WMoRhRu (Pmmm)

This crystal was modelled from WMoRhPt (Pmmm) by replacing Pt by Ru.

How was it computed?
Our DFT code relaxed the cell in r2SCAN, with our DFT code's soft PAW datasets, plane waves to 500 eV, Gaussian smearing of 0.1 eV. A copy was also relaxed with the hybrid HSE06 (our DFT code).

Computing times, on virtual CPUs of a shared AMD EPYC server
Method | k-points | One run
r2SCAN (our DFT code) | 9×9×9 | 41 s on 1 CPU
MS2 (GPAW) | 9×9×9 | not given
HSE06 (our DFT code) | 7×7×7 | 38 s on 2 CPUs
One run is the wall time to compute the 4-atom cell from scratch, at fixed geometry with those k-points, plus any analysis of its bands, orbitals and charges, which differs between methods.

The plasma energy is the unscreened one, from the bands' slopes on the Fermi surface, which was sampled on a fine grid of its own, and not on the k-mesh. It is not the plasmon's energy, which is shifted by transitions between bands. Among metals that have been measured, Drude fits to optical data mostly come within 10% of such values for simple and noble metals. They are up to about 40% lower for transition metals and their compounds, and lower still for strongly correlated ones. The mean over directions is a root mean square. Spin-orbit coupling can matter with W: in tests on metals with 5d elements, it lowered the plasma energy by 5% typically and 17% at most. The resistivity is only the part that phonons cause in a perfect, ordered crystal, by the Boltzmann equation with harmonic phonons and no thermal expansion. In tests, half of 74 compounds measured 1.1 to 2 times r2SCAN's value, or 1.2 to 2.1 times PBEsol's, in part from their defects. A quarter measured more, carbides often several times as much, and a few about a third less than was computed. Spin-orbit coupling is left out, and can matter with W: in tests with Ta, W, Re, Ir and Pt, leaving it out put the resistivity 4 to 36% low. The mean over directions is the inverse of the mean conductivity, and is near a polycrystal's value. HSE06 tends to make a metal's bands too wide and its moments too large, so a GGA is often nearer to measurement.

Where are the atoms?
data_WMoRhRu
_symmetry_space_group_name_H-M 'Pmmm'
_symmetry_Int_Tables_number 47
_cell_length_a 3.827
_cell_length_b 3.903
_cell_length_c 3.909
_cell_angle_alpha 90
_cell_angle_beta 90
_cell_angle_gamma 90
loop_
_atom_site_label
_atom_site_fract_x
_atom_site_fract_y
_atom_site_fract_z
Mo1 0 0.5 0.5
Rh1 0.5 0.5 0
W1 0 0 0
Ru1 0.5 0 0.5

What does the calculation predict?
Property | Method and value
Formation energy (eV/atom) | r2SCAN gives −0.061, HSE06 gives −0.095
Volume per atom (Å³) | r2SCAN gives 14.60, HSE06 gives 14.38
Resistivity from phonons at 300 K (mean over directions), in μΩ cm | r2SCAN gives 10.0
Drude plasma energy (mean over directions), in eV | r2SCAN gives 7.75

It has no band gap in r2SCAN. It has none in HSE06 either.

What is known of its stability?
At 0 K, r2SCAN finds no imaginary vibration in a supercell of 192 atoms.